Relaxed structures: Ta5W4Ru

The outermost plane of Ru on both faces of a (110) film of Ta5W4Ru was replaced by Co, Ni or Cu. The film has 40 atoms in its cell. They relaxed, at the in-plane lattice that an earlier step gave it.

A (110) film of Ta5W4Ru, about 9 Å thick, relaxed in PBEsol:
40
Lattice="16.0347 0 0 0 4.5112 0 0 0 19.7667" pbc="T T F"
W 1.592 0 6.536
W 14.443 0 6.536
Ta 0 2.256 6.507
Ta 3.223 2.256 6.524
Ta 12.811 2.256 6.524
W 4.793 0 6.554
W 11.241 0 6.554
Ta 6.414 2.256 6.571
Ta 9.621 2.256 6.571
Ru 8.017 0 6.74
Ta 0 0 8.744
Ta 3.226 0 8.742
Ta 6.434 0 8.746
Ta 9.601 0 8.746
Ta 12.808 0 8.742
W 1.604 2.256 8.742
W 14.431 2.256 8.742
W 4.837 2.256 8.75
Ru 8.017 2.256 8.81
W 11.198 2.256 8.75
W 1.604 0 11.025
W 4.837 0 11.016
Ru 8.017 0 10.956
W 11.198 0 11.016
W 14.431 0 11.025
Ta 0 2.256 11.022
Ta 3.226 2.256 11.025
Ta 6.434 2.256 11.021
Ta 9.601 2.256 11.021
Ta 12.808 2.256 11.025
Ru 8.017 2.256 13.027
Ta 3.223 0 13.243
Ta 6.414 0 13.196
Ta 9.621 0 13.196
Ta 12.811 0 13.243
W 1.592 2.256 13.23
W 4.793 2.256 13.213
W 11.241 2.256 13.213
W 14.443 2.256 13.23
Ta 0 0 13.259

A (110) film of Ta5W4Ru, about 9 Å thick, relaxed in r2SCAN:
40
Lattice="16.0347 0 0 0 4.5112 0 0 0 19.7667" pbc="T T F"
W 1.593 0 6.496
W 4.795 0 6.516
W 11.24 0 6.516
W 14.441 0 6.496
Ta 0 2.256 6.475
Ta 3.223 2.256 6.489
Ta 6.413 2.256 6.534
Ta 9.621 2.256 6.534
Ta 12.812 2.256 6.489
Ru 8.017 0 6.714
Ta 0 0 8.735
Ta 3.227 0 8.73
Ta 6.433 0 8.736
Ta 9.602 0 8.736
Ta 12.807 0 8.73
W 1.605 2.256 8.731
W 4.839 2.256 8.737
W 11.195 2.256 8.737
W 14.429 2.256 8.731
Ru 8.017 2.256 8.8
W 1.605 0 11.036
W 4.839 0 11.029
Ru 8.017 0 10.967
W 11.195 0 11.029
W 14.429 0 11.036
Ta 0 2.256 11.032
Ta 3.227 2.256 11.036
Ta 6.433 2.256 11.031
Ta 9.602 2.256 11.031
Ta 12.807 2.256 11.036
Ru 8.017 2.256 13.052
Ta 6.413 0 13.233
Ta 9.621 0 13.233
Ta 0 0 13.292
Ta 3.223 0 13.278
Ta 12.812 0 13.278
W 1.593 2.256 13.271
W 4.795 2.256 13.25
W 11.24 2.256 13.25
W 14.441 2.256 13.271

A (110) film of Ta5W4Ru, about 9 Å thick, with Co for the outermost Ru, relaxed in PBEsol:
40
Lattice="16.0347 0 0 0 4.5112 0 0 0 19.7523" pbc="T T F"
W 1.591 0 6.536
W 14.443 0 6.536
Ta 0 2.256 6.503
Ta 3.239 2.256 6.524
Ta 12.795 2.256 6.524
W 4.811 0 6.554
W 11.224 0 6.554
Ta 6.421 2.256 6.598
Ta 9.614 2.256 6.598
Co 8.017 0 6.84
Ta 0 0 8.739
Ta 3.232 0 8.734
Ta 6.444 0 8.731
Ta 9.591 0 8.731
Ta 12.803 0 8.734
W 1.605 2.256 8.734
W 4.847 2.256 8.745
W 11.188 2.256 8.745
W 14.43 2.256 8.734
Ru 8.017 2.256 8.806
Ru 8.017 0 10.946
W 1.605 0 11.019
W 4.847 0 11.007
W 11.188 0 11.007
W 14.43 0 11.019
Ta 0 2.256 11.013
Ta 3.232 2.256 11.018
Ta 6.444 2.256 11.021
Ta 9.591 2.256 11.021
Ta 12.803 2.256 11.018
Co 8.017 2.256 12.912
Ta 0 0 13.249
Ta 3.239 0 13.228
Ta 6.421 0 13.155
Ta 9.614 0 13.155
Ta 12.795 0 13.228
W 1.591 2.256 13.216
W 4.811 2.256 13.198
W 11.224 2.256 13.198
W 14.443 2.256 13.216

A (110) film of Ta5W4Ru, about 9 Å thick, with Co for the outermost Ru, relaxed in r2SCAN:
40
Lattice="16.0347 0 0 0 4.5112 0 0 0 19.7523" pbc="T T F"
W 1.593 0 6.495
W 4.819 0 6.516
W 11.216 0 6.516
W 14.442 0 6.495
Ta 0 2.256 6.47
Ta 3.243 2.256 6.487
Ta 12.792 2.256 6.487
Ta 6.428 2.256 6.558
Ta 9.607 2.256 6.558
Co 8.017 0 6.816
Ta 0 0 8.729
Ta 3.233 0 8.721
Ta 6.442 0 8.721
Ta 9.593 0 8.721
Ta 12.802 0 8.721
W 1.607 2.256 8.722
W 4.849 2.256 8.732
W 11.186 2.256 8.732
W 14.428 2.256 8.722
Ru 8.017 2.256 8.796
W 1.607 0 11.03
W 4.849 0 11.021
Ru 8.017 0 10.956
W 11.186 0 11.021
W 14.428 0 11.03
Ta 0 2.256 11.023
Ta 3.233 2.256 11.031
Ta 6.442 2.256 11.031
Ta 9.593 2.256 11.031
Ta 12.802 2.256 11.031
Co 8.017 2.256 12.936
Ta 6.428 0 13.194
Ta 9.607 0 13.194
W 4.819 2.256 13.236
W 11.216 2.256 13.236
Ta 0 0 13.282
Ta 3.243 0 13.265
Ta 12.792 0 13.265
W 1.593 2.256 13.258
W 14.442 2.256 13.258

A (110) film of Ta5W4Ru, about 9 Å thick, with Ni for the outermost Ru, relaxed in PBEsol:
40
Lattice="16.0347 0 0 0 4.5112 0 0 0 19.7523" pbc="T T F"
W 1.59 0 6.534
W 14.445 0 6.534
Ta 0 2.256 6.506
Ta 3.234 2.256 6.526
Ta 12.8 2.256 6.526
W 4.803 0 6.554
W 11.232 0 6.554
Ta 6.38 2.256 6.605
Ta 9.655 2.256 6.605
Ni 8.017 0 6.782
Ta 0 0 8.737
Ta 3.227 0 8.734
Ta 6.434 0 8.736
Ta 9.601 0 8.736
Ta 12.808 0 8.734
W 1.601 2.256 8.733
W 4.843 2.256 8.746
W 11.192 2.256 8.746
W 14.434 2.256 8.733
Ru 8.017 2.256 8.799
W 1.601 0 11.019
W 4.843 0 11.006
Ru 8.017 0 10.954
W 11.192 0 11.006
W 14.434 0 11.019
Ta 0 2.256 11.015
Ta 3.227 2.256 11.018
Ta 6.434 2.256 11.016
Ta 9.601 2.256 11.016
Ta 12.808 2.256 11.018
Ni 8.017 2.256 12.97
Ta 6.38 0 13.147
Ta 9.655 0 13.147
Ta 0 0 13.247
Ta 3.234 0 13.226
Ta 12.8 0 13.226
W 1.59 2.256 13.218
W 4.803 2.256 13.198
W 11.232 2.256 13.198
W 14.445 2.256 13.218

A (110) film of Ta5W4Ru, about 9 Å thick, with Ni for the outermost Ru, relaxed in r2SCAN:
40
Lattice="16.0347 0 0 0 4.5112 0 0 0 19.7523" pbc="T T F"
W 1.591 0 6.492
W 4.81 0 6.516
W 11.225 0 6.516
W 14.443 0 6.492
Ta 0 2.256 6.472
Ta 3.237 2.256 6.488
Ta 12.798 2.256 6.488
Ta 6.383 2.256 6.566
Ta 9.652 2.256 6.566
Ni 8.017 0 6.76
Ta 0 0 8.728
Ta 3.228 0 8.722
Ta 6.433 0 8.726
Ta 9.602 0 8.726
Ta 12.807 0 8.722
W 1.603 2.256 8.721
W 4.846 2.256 8.732
W 11.189 2.256 8.732
W 14.431 2.256 8.721
Ru 8.017 2.256 8.791
W 1.603 0 11.031
W 4.846 0 11.02
Ru 8.017 0 10.961
W 11.189 0 11.02
W 14.431 0 11.031
Ta 0 2.256 11.024
Ta 3.228 2.256 11.03
Ta 6.433 2.256 11.026
Ta 9.602 2.256 11.026
Ta 12.807 2.256 11.03
Ni 8.017 2.256 12.992
Ta 6.383 0 13.186
Ta 9.652 0 13.186
W 4.81 2.256 13.236
W 11.225 2.256 13.236
Ta 0 0 13.28
Ta 3.237 0 13.264
Ta 12.798 0 13.264
W 1.591 2.256 13.26
W 14.443 2.256 13.26

A (110) film of Ta5W4Ru, about 9 Å thick, with Cu for the outermost Ru, relaxed in PBEsol:
40
Lattice="16.0347 0 0 0 4.5112 0 0 0 19.7523" pbc="T T F"
W 1.587 0 6.528
W 14.448 0 6.528
Ta 0 2.256 6.506
Ta 3.222 2.256 6.528
Ta 12.813 2.256 6.528
W 4.79 0 6.557
Cu 8.017 0 6.627
W 11.245 0 6.557
Ta 6.334 2.256 6.605
Ta 9.701 2.256 6.605
Ta 0 0 8.736
Ta 3.222 0 8.735
Ta 6.432 0 8.739
Ta 9.602 0 8.739
Ta 12.812 0 8.735
W 1.597 2.256 8.732
W 14.438 2.256 8.732
W 4.838 2.256 8.75
Ru 8.017 2.256 8.795
W 11.197 2.256 8.75
W 1.597 0 11.02
W 4.838 0 11.002
Ru 8.017 0 10.957
W 11.197 0 11.002
W 14.438 0 11.02
Ta 0 2.256 11.017
Ta 3.222 2.256 11.018
Ta 6.432 2.256 11.013
Ta 9.602 2.256 11.013
Ta 12.812 2.256 11.018
Ta 6.334 0 13.147
Ta 9.701 0 13.147
Cu 8.017 2.256 13.125
Ta 0 0 13.246
Ta 3.222 0 13.224
Ta 12.813 0 13.224
W 1.587 2.256 13.224
W 4.79 2.256 13.195
W 11.245 2.256 13.195
W 14.448 2.256 13.224

A (110) film of Ta5W4Ru, about 9 Å thick, with Cu for the outermost Ru, relaxed in r2SCAN:
40
Lattice="16.0347 0 0 0 4.5112 0 0 0 19.7523" pbc="T T F"
W 1.59 0 6.488
W 4.798 0 6.518
W 11.237 0 6.518
W 14.445 0 6.488
Ta 0 2.256 6.474
Ta 3.225 2.256 6.488
Ta 12.809 2.256 6.488
Cu 8.017 0 6.608
Ta 6.337 2.256 6.563
Ta 9.698 2.256 6.563
Ta 0 0 8.727
Ta 3.224 0 8.723
Ta 6.43 0 8.73
Ta 9.605 0 8.73
Ta 12.811 0 8.723
W 1.6 2.256 8.72
W 4.841 2.256 8.735
W 11.194 2.256 8.735
W 14.435 2.256 8.72
Ru 8.017 2.256 8.785
W 1.6 0 11.032
W 4.841 0 11.017
Ru 8.017 0 10.967
W 11.194 0 11.017
W 14.435 0 11.032
Ta 0 2.256 11.025
Ta 3.224 2.256 11.029
Ta 6.43 2.256 11.023
Ta 9.605 2.256 11.023
Ta 12.811 2.256 11.029
Cu 8.017 2.256 13.144
Ta 6.337 0 13.189
Ta 9.698 0 13.189
W 4.798 2.256 13.234
W 11.237 2.256 13.234
Ta 0 0 13.278
Ta 3.225 0 13.265
Ta 12.809 0 13.265
W 1.59 2.256 13.264
W 14.445 2.256 13.264
